Relaxed structures: HfZr

One point defect at a time was put into HfZr: Zr vacancy; Hf vacancy. The perfect cell has 36 atoms. Its lattice was held, and the atoms relaxed.

A neutral Zr vacancy in HfZr (P-6m2), 36-atom cell, relaxed in PBE (Quantum ESPRESSO):
{"group": "P-6m2", "cell": {"a": 9.65, "c": 10.255}, "sites": [["Hf", "6n", 0.1103, 0.2207, 0.249], ["Hf", "6n", 0.1105, 0.5553, 0.2482], ["Hf", "6n", 0.4422, 0.2211, 0.2513], ["Zr", "1b", 0, 0, 0.5], ["Zr", "1c", "1/3", "2/3", 0], ["Zr", "1d", "1/3", "2/3", 0.5], ["Zr", "1e", "2/3", "1/3", 0], ["Zr", "1f", "2/3", "1/3", 0.5], ["Zr", "6l", 0.3329, 0.0042, 0], ["Zr", "6m", 0.0024, 0.333, 0.5]]}

A neutral Hf vacancy in HfZr (P-6m2), 36-atom cell, relaxed in PBE (Quantum ESPRESSO):
{"group": "P-6m2", "cell": {"a": 9.65, "c": 10.255}, "sites": [["Hf", "1b", 0, 0, 0.5], ["Hf", "1c", "1/3", "2/3", 0], ["Hf", "1d", "1/3", "2/3", 0.5], ["Hf", "1e", "2/3", "1/3", 0], ["Hf", "1f", "2/3", "1/3", 0.5], ["Hf", "6l", 0.0036, 0.3355, 0], ["Hf", "6m", 0.3329, 0.0017, 0.5], ["Zr", "6n", 0.2212, 0.1106, 0.2481], ["Zr", "6n", 0.2213, 0.4426, 0.2512], ["Zr", "6n", 0.5551, 0.1103, 0.2489]]}
